Relaxed structures: TaW2S4Se2

In a sheet of TaW2S4Se2, one Ta atom in 5 was replaced by V or Sb. All runs used one cell of 45 atoms, in which the atoms and the in-plane lattice relaxed.

A sheet of TaW2S4Se2, relaxed in PBEsol:
45
Lattice="8.1287 -8.4446 0 8.1287 8.4446 0 0 0 16.3265" pbc="T T F"
S 1.626 -0.965 6.525
S 4.877 -0.965 6.525
S 8.129 -0.965 6.525
S 11.38 -0.965 6.525
S 14.632 -0.965 6.525
S 8.129 -6.621 6.572
S 6.503 -3.722 6.555
S 9.754 -3.722 6.555
S 3.251 1.824 6.572
S 6.503 1.824 6.572
S 9.754 1.824 6.572
S 13.006 1.824 6.572
S 4.877 4.723 6.555
S 8.129 4.723 6.555
S 11.38 4.723 6.555
Ta 4.877 -4.68 8.071
Ta 8.129 -4.68 8.071
Ta 11.38 -4.68 8.071
W 3.251 -1.851 8.071
W 6.503 -1.851 8.071
W 9.754 -1.851 8.071
W 13.006 -1.851 8.071
W 1.626 0.87 8.066
W 4.877 0.87 8.066
W 8.129 0.87 8.066
W 11.38 0.87 8.066
W 14.632 0.87 8.066
Ta 6.503 3.765 8.071
Ta 9.754 3.765 8.071
W 8.129 6.594 8.071
S 1.626 -0.958 9.596
S 4.877 -0.958 9.596
S 8.129 -0.958 9.596
S 11.38 -0.958 9.596
S 14.632 -0.958 9.596
Se 8.129 -6.635 9.767
Se 6.503 -3.706 9.803
Se 9.754 -3.706 9.803
Se 3.251 1.81 9.767
Se 6.503 1.81 9.767
Se 9.754 1.81 9.767
Se 13.006 1.81 9.767
Se 4.877 4.739 9.803
Se 8.129 4.739 9.803
Se 11.38 4.739 9.803

V substituting for Ta in a sheet of TaW2S4Se2, 1 in 5, spin-polarized, relaxed in PBEsol:
45
Lattice="8.0941 -8.4232 0 8.0941 8.4232 0 0 0 16.3265" pbc="T T F"
S 1.615 -0.954 6.518
S 4.864 -0.976 6.52
S 8.094 -0.963 6.522
S 11.324 -0.976 6.52
S 14.573 -0.954 6.518
S 8.094 -6.522 6.616
S 6.548 -3.746 6.592
S 9.64 -3.746 6.592
S 3.236 1.816 6.567
S 6.471 1.819 6.568
S 9.717 1.819 6.568
S 12.952 1.816 6.567
S 4.84 4.708 6.557
S 8.094 4.713 6.552
S 11.349 4.708 6.557
Ta 4.891 -4.669 8.066
V 8.094 -4.659 8.083
Ta 11.297 -4.669 8.066
W 6.485 -1.858 8.071
W 9.703 -1.858 8.071
W 3.237 -1.843 8.071
W 12.951 -1.843 8.071
W 1.614 0.877 8.065
W 4.86 0.856 8.066
W 8.094 0.874 8.066
W 11.328 0.856 8.066
W 14.574 0.877 8.065
Ta 6.473 3.756 8.07
Ta 9.715 3.756 8.07
W 8.094 6.58 8.07
S 4.863 -0.967 9.601
S 8.094 -0.953 9.601
S 11.326 -0.967 9.601
S 1.614 -0.947 9.601
S 14.575 -0.947 9.601
Se 8.094 -6.543 9.727
Se 6.535 -3.728 9.775
Se 9.653 -3.728 9.775
Se 3.234 1.803 9.767
Se 6.471 1.806 9.77
Se 9.717 1.806 9.77
Se 12.954 1.803 9.767
Se 4.839 4.726 9.801
Se 8.094 4.729 9.806
Se 11.35 4.726 9.801

Sb substituting for Ta in a sheet of TaW2S4Se2, 1 in 5, relaxed in PBEsol:
45
Lattice="8.1192 -8.5315 0 8.1192 8.5315 0 0 0 16.3265" pbc="T T F"
S 6.409 -3.633 6.531
S 9.83 -3.633 6.531
S 1.622 -1.067 6.512
S 14.616 -1.067 6.512
S 4.816 -0.896 6.512
S 8.119 -0.94 6.527
S 11.422 -0.896 6.512
S 4.886 4.783 6.51
S 11.352 4.783 6.51
S 8.119 -6.909 6.557
S 3.172 1.857 6.581
S 6.495 1.853 6.567
S 9.744 1.853 6.567
S 13.067 1.857 6.581
S 8.119 4.72 6.571
Sb 8.119 -4.758 8.057
Ta 4.79 -4.697 8.069
Ta 11.448 -4.697 8.069
W 3.25 -1.887 8.075
W 12.989 -1.887 8.075
W 6.424 -1.767 8.061
W 9.814 -1.767 8.061
W 1.636 0.73 8.078
W 14.603 0.73 8.078
W 4.839 0.941 8.07
W 8.119 0.881 8.071
W 11.399 0.941 8.07
Ta 6.45 3.776 8.086
Ta 9.788 3.776 8.086
W 8.119 6.606 8.084
S 1.631 -1.065 9.632
S 14.608 -1.065 9.632
S 4.821 -0.895 9.608
S 8.119 -0.947 9.586
S 11.417 -0.895 9.608
Se 8.119 -6.912 9.775
Se 6.403 -3.628 9.779
Se 9.835 -3.628 9.779
Se 6.488 1.833 9.779
Se 9.751 1.833 9.779
Se 3.186 1.851 9.759
Se 13.052 1.851 9.759
Se 8.119 4.737 9.799
Se 4.881 4.792 9.845
Se 11.358 4.792 9.845
